Relaxed structures: CaYPt2

Films of CaYPt2 were cut with (010) or (110) faces. Each has the bulk's composition, and bare surfaces. Indices refer to the conventional cell of the ordered crystal (Amm2). The in-plane lattice was held at the bulk's, and all atoms relaxed.

CaYPt2 (Amm2), relaxed in PBEsol:
{"group": "Amm2", "cell": {"a": 4.31, "b": 3.827, "c": 10.562}, "sites": [["Ca", "2a", 0, 0, 0.9995], ["Pt", "2a", 0, 0, 0.7246], ["Pt", "2b", 0.5, 0, 0.5611], ["Y", "2b", 0.5, 0, 0.2817]]}

The (010) surface of CaYPt2 (Amm2), 9.6 Å film, relaxed in r2SCAN:
20
Lattice="4.3177 0 0 0 10.6706 0 0 0 20.6535" pbc="T T F"
Ca 0 5.51 6.4
Pt 2.159 10.067 6.49
Y 2.159 2.067 6.629
Pt 0 8.333 6.605
Pt 2.159 4.675 8.208
Pt 0 2.952 8.257
Y 2.159 7.717 8.333
Ca 0 10.609 8.394
Y 2.159 2.308 10.327
Ca 0 5.344 10.327
Pt 0 8.252 10.327
Pt 2.159 10.055 10.327
Y 2.159 7.717 12.32
Ca 0 10.609 12.259
Pt 0 2.952 12.397
Pt 2.159 4.675 12.445
Y 2.159 2.067 14.025
Pt 0 8.333 14.048
Pt 2.159 10.067 14.163
Ca 0 5.51 14.254

The (010) surface of CaYPt2 (Amm2), 9.6 Å film, relaxed in PBEsol:
20
Lattice="4.3104 0 0 0 10.5617 0 0 0 20.6535" pbc="T T F"
Ca 0 5.474 6.465
Pt 2.155 9.929 6.556
Y 2.155 2.034 6.69
Pt 0 8.275 6.657
Pt 2.155 4.617 8.237
Pt 0 2.923 8.285
Y 2.155 7.639 8.382
Ca 0 10.511 8.439
Y 2.155 2.292 10.327
Ca 0 5.286 10.327
Pt 0 8.167 10.327
Pt 2.155 9.944 10.327
Ca 0 10.511 12.215
Y 2.155 7.639 12.271
Pt 0 2.923 12.368
Pt 2.155 4.617 12.417
Y 2.155 2.034 13.963
Pt 0 8.275 13.997
Pt 2.155 9.929 14.098
Ca 0 5.474 14.188

The (110) surface of CaYPt2 (Amm2), 10.0 Å film, relaxed in r2SCAN:
28
Lattice="10.6706 0 0 0 5.8095 0 0 0 21.5851" pbc="T T F"
Ca 5.274 1.302 6.371
Pt 8.183 1.286 6.631
Pt 4.778 4.236 6.709
Y 7.559 4.155 6.697
Ca 0.039 2.505 7.804
Pt 10.053 5.431 7.848
Pt 2.954 2.535 7.964
Y 2.304 5.382 8.009
Pt 4.719 0.853 9.251
Y 7.672 0.921 9.327
Pt 8.321 3.81 9.355
Ca 5.343 3.773 9.456
Y 2.344 2.217 10.793
Pt 10.062 2.217 10.793
Pt 2.935 5.121 10.793
Ca 10.664 5.121 10.793
Ca 5.343 0.66 12.129
Pt 8.321 0.623 12.23
Y 7.672 3.512 12.258
Pt 4.719 3.58 12.334
Pt 2.954 1.898 13.621
Y 2.304 4.861 13.576
Pt 10.053 4.812 13.737
Ca 0.039 1.928 13.781
Pt 4.778 0.197 14.877
Y 7.559 0.278 14.888
Pt 8.183 3.147 14.954
Ca 5.274 3.131 15.214

The (110) surface of CaYPt2 (Amm2), 10.0 Å film, relaxed in PBEsol:
28
Lattice="10.5617 0 0 0 5.7639 0 0 0 21.5851" pbc="T T F"
Ca 5.205 1.428 6.372
Pt 8.089 1.372 6.676
Y 7.484 4.217 6.741
Pt 4.735 4.356 6.853
Ca 0.038 2.545 7.823
Pt 9.923 5.451 7.883
Pt 2.936 2.577 8.001
Y 2.265 5.399 8.035
Pt 4.672 0.81 9.195
Y 7.6 0.922 9.341
Pt 8.246 3.791 9.372
Ca 5.298 3.713 9.517
Y 2.335 2.199 10.793
Pt 9.968 2.199 10.793
Ca 0.001 5.081 10.793
Pt 2.917 5.081 10.793
Ca 5.298 0.685 12.068
Pt 8.246 0.607 12.213
Y 7.6 3.476 12.244
Pt 4.672 3.589 12.39
Pt 2.936 1.821 13.584
Y 2.265 4.763 13.551
Pt 9.923 4.711 13.702
Ca 0.038 1.853 13.762
Pt 4.735 0.042 14.733
Y 7.484 0.181 14.844
Pt 8.089 3.026 14.909
Ca 5.205 2.97 15.213
